Relaxed structures: Al2Cu

Films of Al2Cu with (110) faces were cut to different thicknesses. Each has the bulk's composition, and bare surfaces. The in-plane lattice was held at the bulk's, and all atoms relaxed.

The (110) surface of Al2Cu (Fm-3m), 6.1 Å film, relaxed in PBEsol (VASP):
9
Lattice="5.7293 0 0 0 4.0512 0 0 0 17.0512" pbc="T T F"
Al 1.444 0 6.493
Al 4.285 0 6.493
Cu 0 2.026 6.498
Cu 2.865 0 8.526
Al 1.42 2.026 8.526
Al 4.309 2.026 8.526
Al 1.444 0 10.559
Al 4.285 0 10.559
Cu 0 2.026 10.554

The (110) surface of Al2Cu (Fm-3m), 8.1 Å film, relaxed in PBEsol (VASP):
12
Lattice="5.7293 0 0 0 4.0512 0 0 0 19.0768" pbc="T T F"
Al 1.459 0 6.465
Al 4.27 0 6.465
Cu 0 2.026 6.463
Cu 2.865 0 8.543
Al 1.431 2.026 8.487
Al 4.298 2.026 8.487
Cu 0 2.026 10.534
Al 1.434 0 10.589
Al 4.296 0 10.589
Cu 2.865 0 12.613
Al 1.406 2.026 12.612
Al 4.323 2.026 12.612

The (110) surface of Al2Cu (Fm-3m), 10.1 Å film, relaxed in PBEsol (VASP):
15
Lattice="5.7293 0 0 0 4.0512 0 0 0 21.1024" pbc="T T F"
Al 1.433 0 6.512
Al 4.296 0 6.512
Cu 0 2.026 6.485
Cu 2.865 0 8.541
Al 1.422 2.026 8.509
Al 4.307 2.026 8.509
Al 1.412 0 10.551
Al 4.317 0 10.551
Cu 0 2.026 10.551
Cu 2.865 0 12.561
Al 1.422 2.026 12.593
Al 4.307 2.026 12.593
Al 1.433 0 14.591
Al 4.296 0 14.591
Cu 0 2.026 14.617

The (110) surface of Al2Cu (Fm-3m), 12.2 Å film, relaxed in PBEsol (VASP):
18
Lattice="5.7293 0 0 0 4.0512 0 0 0 23.128" pbc="T T F"
Al 1.441 0 6.499
Al 4.288 0 6.499
Cu 0 2.026 6.488
Cu 2.865 0 8.529
Al 1.428 2.026 8.517
Al 4.302 2.026 8.517
Cu 0 2.026 10.549
Al 1.427 0 10.551
Al 4.303 0 10.551
Cu 2.865 0 12.579
Al 1.438 2.026 12.577
Al 4.291 2.026 12.577
Al 1.437 0 14.611
Al 4.292 0 14.611
Cu 0 2.026 14.599
Cu 2.865 0 16.64
Al 1.423 2.026 16.628
Al 4.306 2.026 16.628
